Relaxed structures: ZrCl

One point defect at a time was put into a sheet of ZrCl: Cl vacancy; Zr vacancy; Cl-on-Zr antisite. The perfect cell has 36 atoms. Its lattice was held, and the atoms relaxed.

A sheet of ZrCl, relaxed in r2SCAN:
36
Lattice="10.0499 0 0 -5.0249 8.7034 0 0 0 19.1628" pbc="T T F"
Cl 1.675 0.967 6.533
Cl 5.025 0.967 6.533
Cl 8.375 0.967 6.533
Cl 0 3.868 6.533
Cl 3.35 3.868 6.533
Cl 6.7 3.868 6.533
Cl -1.675 6.769 6.533
Cl 1.675 6.769 6.533
Cl 5.025 6.769 6.533
Zr 0 1.934 8.329
Zr 3.35 1.934 8.329
Zr 6.7 1.934 8.329
Zr -1.675 4.835 8.329
Zr 1.675 4.835 8.329
Zr 5.025 4.835 8.329
Zr -3.35 7.736 8.329
Zr 0 7.736 8.329
Zr 3.35 7.736 8.329
Zr 1.675 0.967 10.834
Zr 5.025 0.967 10.834
Zr 8.375 0.967 10.834
Zr 0 3.868 10.834
Zr 3.35 3.868 10.834
Zr 6.7 3.868 10.834
Zr -1.675 6.769 10.834
Zr 1.675 6.769 10.834
Zr 5.025 6.769 10.834
Cl 0 1.934 12.63
Cl 3.35 1.934 12.63
Cl 6.7 1.934 12.63
Cl -1.675 4.835 12.63
Cl 1.675 4.835 12.63
Cl 5.025 4.835 12.63
Cl -3.35 7.736 12.63
Cl 0 7.736 12.63
Cl 3.35 7.736 12.63

A sheet of ZrCl, relaxed in PBEsol:
36
Lattice="9.8944 0 0 -4.9472 8.5688 0 0 0 19.1628" pbc="T T F"
Cl 1.649 0.952 6.552
Cl 4.947 0.952 6.552
Cl 8.245 0.952 6.552
Cl 0 3.808 6.552
Cl 3.298 3.808 6.552
Cl 6.596 3.808 6.552
Cl -1.649 6.665 6.552
Cl 1.649 6.665 6.552
Cl 4.947 6.665 6.552
Zr 0 1.904 8.331
Zr 3.298 1.904 8.331
Zr 6.596 1.904 8.331
Zr -1.649 4.76 8.331
Zr 1.649 4.76 8.331
Zr 4.947 4.76 8.331
Zr -3.298 7.617 8.331
Zr 0 7.617 8.331
Zr 3.298 7.617 8.331
Zr 1.649 0.952 10.832
Zr 4.947 0.952 10.832
Zr 8.245 0.952 10.832
Zr 0 3.808 10.832
Zr 3.298 3.808 10.832
Zr 6.596 3.808 10.832
Zr -1.649 6.665 10.832
Zr 1.649 6.665 10.832
Zr 4.947 6.665 10.832
Cl 0 1.904 12.611
Cl 3.298 1.904 12.611
Cl 6.596 1.904 12.611
Cl -1.649 4.76 12.611
Cl 1.649 4.76 12.611
Cl 4.947 4.76 12.611
Cl -3.298 7.617 12.611
Cl 0 7.617 12.611
Cl 3.298 7.617 12.611

A neutral Cl vacancy in a sheet of ZrCl, 36-atom cell, relaxed in r2SCAN:
35
Lattice="10.0499 0 0 -5.0249 8.7034 0 0 0 19.1628" pbc="T T F"
Cl 4.978 0.984 6.535
Cl 8.422 0.984 6.535
Cl 0.009 3.819 6.535
Cl 3.341 3.819 6.535
Cl 6.7 3.868 6.547
Cl -1.713 6.802 6.535
Cl 1.675 6.769 6.508
Cl 5.063 6.802 6.535
Zr 6.7 1.921 8.335
Zr -1.663 4.842 8.335
Zr 1.675 4.835 8.318
Zr 5.013 4.842 8.335
Zr 0 7.737 8.318
Zr 3.35 7.737 8.318
Zr 0.011 1.928 8.362
Zr 3.339 1.928 8.362
Zr -3.35 7.749 8.362
Zr 5.014 0.979 10.829
Zr 8.386 0.979 10.829
Zr -0.005 3.852 10.829
Zr 3.355 3.852 10.829
Zr 6.7 3.868 10.829
Zr -1.691 6.773 10.829
Zr 1.675 6.769 10.82
Zr 5.041 6.773 10.829
Zr 1.675 0.967 10.854
Cl -0.001 1.935 12.643
Cl 3.351 1.935 12.643
Cl 6.7 1.931 12.623
Cl -1.672 4.837 12.623
Cl 1.675 4.836 12.616
Cl 5.022 4.837 12.623
Cl -3.35 7.735 12.643
Cl 0.001 7.736 12.616
Cl 3.349 7.736 12.616

A neutral Cl vacancy in a sheet of ZrCl, 36-atom cell, relaxed in PBEsol:
35
Lattice="9.8944 0 0 -4.9472 8.5688 0 0 0 19.1628" pbc="T T F"
Cl 1.649 6.665 6.525
Cl 4.902 0.969 6.559
Cl 8.29 0.969 6.559
Cl 0.008 3.761 6.559
Cl 3.29 3.761 6.559
Cl 6.596 3.808 6.565
Cl -1.686 6.695 6.559
Cl 4.984 6.695 6.559
Zr 6.596 1.893 8.336
Zr -1.64 4.766 8.336
Zr 1.649 4.764 8.32
Zr 4.938 4.766 8.336
Zr 0.003 7.615 8.32
Zr 3.295 7.615 8.32
Zr 0.011 1.898 8.368
Zr 3.287 1.898 8.368
Zr -3.298 7.63 8.368
Zr 4.934 0.96 10.826
Zr 8.258 0.96 10.826
Zr -0.001 3.793 10.826
Zr 3.299 3.793 10.826
Zr 6.596 3.808 10.825
Zr -1.663 6.672 10.826
Zr 1.649 6.665 10.82
Zr 4.961 6.672 10.826
Zr 1.649 0.952 10.855
Cl -0.004 1.906 12.623
Cl 3.302 1.906 12.623
Cl 6.596 1.901 12.599
Cl -1.647 4.762 12.599
Cl 1.649 4.762 12.599
Cl 4.945 4.762 12.599
Cl -3.298 7.612 12.623
Cl 0.002 7.616 12.599
Cl 3.296 7.616 12.599

A neutral Zr vacancy in a sheet of ZrCl, 36-atom cell, relaxed in r2SCAN:
35
Lattice="10.0499 0 0 -5.0249 8.7034 0 0 0 19.1628" pbc="T T F"
Cl 3.327 3.855 6.497
Cl 6.722 3.855 6.497
Cl 5.025 6.795 6.497
Cl 5.025 0.937 6.551
Cl 1.703 0.951 6.648
Cl 8.347 0.951 6.648
Cl 0 3.9 6.648
Cl -1.649 6.784 6.551
Cl 1.649 6.784 6.551
Zr 3.355 1.937 8.328
Zr 6.695 1.937 8.328
Zr -1.68 4.838 8.328
Zr 1.68 4.838 8.328
Zr 5.025 4.835 8.252
Zr -3.35 7.73 8.328
Zr 3.35 7.73 8.328
Zr 0 7.736 8.377
Zr 1.747 0.925 10.792
Zr 8.303 0.925 10.792
Zr 3.353 3.87 10.806
Zr 6.697 3.87 10.806
Zr 0 3.951 10.792
Zr 5.025 6.766 10.806
Zr 5.025 0.931 10.87
Zr -1.644 6.787 10.87
Zr 1.644 6.787 10.87
Cl 0 1.934 12.493
Cl 3.337 1.942 12.619
Cl 6.713 1.942 12.619
Cl -1.675 4.82 12.619
Cl 1.675 4.82 12.619
Cl 5.025 4.835 12.615
Cl -3.363 7.744 12.619
Cl 3.363 7.744 12.619
Cl 0 7.736 12.702

A neutral Zr vacancy in a sheet of ZrCl, 36-atom cell, relaxed in PBEsol:
35
Lattice="9.8944 0 0 -4.9472 8.5688 0 0 0 19.1628" pbc="T T F"
Cl 3.274 3.795 6.514
Cl 6.62 3.795 6.514
Cl 4.947 6.692 6.514
Cl 4.947 0.918 6.555
Cl -1.62 6.682 6.555
Cl 1.62 6.682 6.555
Cl 1.671 0.94 6.683
Cl 8.224 0.94 6.683
Cl 0 3.833 6.683
Zr 3.324 1.921 8.334
Zr 6.57 1.921 8.334
Zr -1.677 4.775 8.334
Zr 1.677 4.775 8.334
Zr 4.947 4.76 8.253
Zr -3.3 7.585 8.334
Zr 3.3 7.585 8.334
Zr 0 7.617 8.363
Zr 1.675 0.937 10.788
Zr 8.22 0.937 10.788
Zr 0 3.838 10.788
Zr 3.311 3.816 10.814
Zr 6.584 3.816 10.814
Zr 4.947 6.65 10.814
Zr 4.947 0.935 10.856
Zr -1.634 6.673 10.856
Zr 1.634 6.673 10.856
Cl 0 1.904 12.523
Cl 3.276 1.905 12.593
Cl 6.618 1.905 12.593
Cl -1.638 4.741 12.593
Cl 1.638 4.741 12.593
Cl 4.947 4.76 12.617
Cl -3.309 7.636 12.593
Cl 3.309 7.636 12.593
Cl 0 7.617 12.656

A neutral Cl-on-Zr antisite in a sheet of ZrCl, 36-atom cell, relaxed in r2SCAN:
36
Lattice="10.0499 0 0 -5.0249 8.7034 0 0 0 19.1628" pbc="T T F"
Cl 3.315 3.848 6.446
Cl 6.735 3.848 6.446
Cl 5.025 6.81 6.446
Cl 5.025 0.924 6.474
Cl -1.638 6.791 6.474
Cl 1.638 6.791 6.474
Cl 1.743 0.928 6.658
Cl 8.307 0.928 6.658
Cl 0 3.947 6.658
Zr 5.025 4.835 8.182
Zr 3.436 1.965 8.29
Zr 6.614 1.965 8.29
Zr -1.744 4.894 8.29
Zr 1.744 4.894 8.29
Zr -3.334 7.647 8.29
Zr 3.334 7.647 8.29
Zr 0 7.736 8.313
Cl 0 1.934 9.191
Zr 1.729 0.936 10.822
Zr 5.025 0.945 10.838
Zr 8.321 0.936 10.822
Zr 0 3.931 10.822
Zr 3.376 3.883 10.797
Zr 6.673 3.883 10.797
Zr 5.025 6.739 10.797
Zr -1.656 6.78 10.838
Zr 1.656 6.78 10.838
Cl 0 1.934 12.522
Cl 3.348 1.931 12.601
Cl 6.702 1.931 12.601
Cl -1.671 4.835 12.601
Cl 1.671 4.835 12.601
Cl 5.025 4.835 12.616
Cl -3.348 7.74 12.601
Cl 3.348 7.74 12.601
Cl 0 7.736 12.654

A neutral Cl-on-Zr antisite in a sheet of ZrCl, 36-atom cell, relaxed in PBEsol:
36
Lattice="9.8944 0 0 -4.9472 8.5688 0 0 0 19.1628" pbc="T T F"
Cl 4.947 0.925 6.494
Cl 3.268 3.791 6.492
Cl 6.627 3.791 6.492
Cl -1.625 6.678 6.494
Cl 1.625 6.678 6.494
Cl 4.947 6.7 6.492
Cl 1.707 0.919 6.64
Cl 8.188 0.919 6.64
Cl 0 3.875 6.64
Zr 4.947 4.76 8.226
Zr 3.356 1.912 8.295
Zr 6.538 1.912 8.295
Zr -1.685 4.807 8.295
Zr 1.685 4.807 8.295
Zr -3.276 7.562 8.295
Zr 0 7.617 8.307
Zr 3.276 7.562 8.295
Cl 0 1.904 9.153
Zr 1.687 0.93 10.828
Zr 4.947 0.942 10.824
Zr 8.208 0.93 10.828
Zr 3.326 3.824 10.803
Zr 6.569 3.824 10.803
Zr 0 3.852 10.828
Zr 4.947 6.633 10.803
Zr -1.64 6.67 10.824
Zr 1.64 6.67 10.824
Cl 0 1.904 12.53
Cl 3.297 1.901 12.583
Cl 6.597 1.901 12.583
Cl -1.646 4.761 12.583
Cl 1.646 4.761 12.583
Cl 4.947 4.76 12.603
Cl -3.296 7.619 12.583
Cl 0 7.617 12.612
Cl 3.296 7.619 12.583
